Computed properties of In12SeS3 (R-3m)

In12SeS3 was built from In3Te (Imm2) by replacing Te by Se, then relaxing it anew from a structure of space group R-3m, then replacing 75% of the Se by S in an ordered pattern.

Method
r2SCAN: meta-GGA DFT (our DFT code), gave the structure
HSE06: hybrid DFT (our DFT code), relaxed for itself
PBEsol: plane-wave DFT (our DFT code), relaxed for itself

Computing times, on virtual CPUs of a shared Intel Xeon server
Method | k-points | One run
r2SCAN (our DFT code) | 6×6×6 | 2.9 min on 2 CPUs
r2SCAN (VASP) | 6×6×6 | not given
PBEsol (our DFT code) | 6×6×6 | 2.8 min on 1 CPU
r2SCAN+rVV10 (our DFT code) | 6×6×6 | 1.7 min on 2 CPUs
HSE06 (our DFT code) | 6×6×6 | 2.2 min on 16 CPUs
One run is the wall time to compute the 16-atom cell from scratch, at fixed geometry with those k-points, plus any analysis of its bands, orbitals and charges, which differs between methods.

The formation energy's elemental references include the S8 molecule. HSE06 tends to make a metal's bands too wide and its moments too large, so a GGA is often nearer to measurement. The density of states is a broadened average over interpolated bands, and can be 20% or more from the value at the Fermi level itself.

Properties
Formation energy (eV/atom): r2SCAN gives −0.282, HSE06 gives −0.209, PBEsol gives −0.210
Volume per atom (Å³): r2SCAN gives 25.66, HSE06 gives 25.93, PBEsol gives 24.91
Bulk modulus (GPa): PBEsol gives 40
Density of states within 0.4 eV of E_F (states/eV per atom): r2SCAN gives 0.35, HSE06 gives 0.31, PBEsol gives 0.37
Shear modulus (GPa): PBEsol gives 16

It has no band gap in r2SCAN, and the states at the Fermi level are mainly In p and In s. It has none in HSE06 either.

Stability
At 0 K, PBEsol finds no imaginary vibration at the zone centre, though the machine-learned potential PET-OMat-S finds it unstable, with imaginary vibration at the zone centre (down to 72i cm⁻¹).

Structure
data_In12SeS3
_symmetry_space_group_name_H-M 'R-3m'
_symmetry_Int_Tables_number 166
_cell_length_a 7.804
_cell_length_b 7.804
_cell_length_c 23.355
_cell_angle_alpha 90
_cell_angle_beta 90
_cell_angle_gamma 120
loop_
_atom_site_label
_atom_site_fract_x
_atom_site_fract_y
_atom_site_fract_z
In1 0 0.5 0.5
In2 0 0 0.5
In3 0.1699 0.3398 0.0749
In4 0 0 0.2598
S1 0 0.5 0
Se1 0 0 0